Relaxed structures: AlN

Hydrostatic pressure was applied to AlN. The atoms and the lattice relaxed at each pressure.

AlN (P63mc), at 5 GPa, relaxed in AM05 (SIESTA):
{"group": "P6_3mc", "cell": {"a": 3.095, "c": 4.951}, "sites": [["Al", "2b", "1/3", "2/3", 0.9989], ["N", "2b", "1/3", "2/3", 0.3811]]}

AlN (P63mc), at 10 GPa, relaxed in AM05 (SIESTA):
{"group": "P6_3mc", "cell": {"a": 3.074, "c": 4.909}, "sites": [["Al", "2b", "1/3", "2/3", 0.9987], ["N", "2b", "1/3", "2/3", 0.3813]]}

AlN (P63mc), at 15 GPa, relaxed in PBEsol (VASP):
{"group": "P6_3mc", "cell": {"a": 3.052, "c": 4.857}, "sites": [["Al", "2b", "1/3", "2/3", 0.9982], ["N", "2b", "1/3", "2/3", 0.3818]]}

AlN (P63mc), at 15 GPa, relaxed in AM05 (SIESTA):
{"group": "P6_3mc", "cell": {"a": 3.055, "c": 4.87}, "sites": [["Al", "2b", "1/3", "2/3", 0.9984], ["N", "2b", "1/3", "2/3", 0.3816]]}

AlN (P63mc), at 20 GPa, relaxed in LDA (Quantum ESPRESSO):
{"group": "P6_3mc", "cell": {"a": 3.017, "c": 4.798}, "sites": [["Al", "2b", "1/3", "2/3", 0.9981], ["N", "2b", "1/3", "2/3", 0.3819]]}

AlN (P63mc), at 20 GPa, relaxed in AM05 (SIESTA):
{"group": "P6_3mc", "cell": {"a": 3.038, "c": 4.832}, "sites": [["Al", "2b", "1/3", "2/3", 0.9981], ["N", "2b", "1/3", "2/3", 0.3819]]}
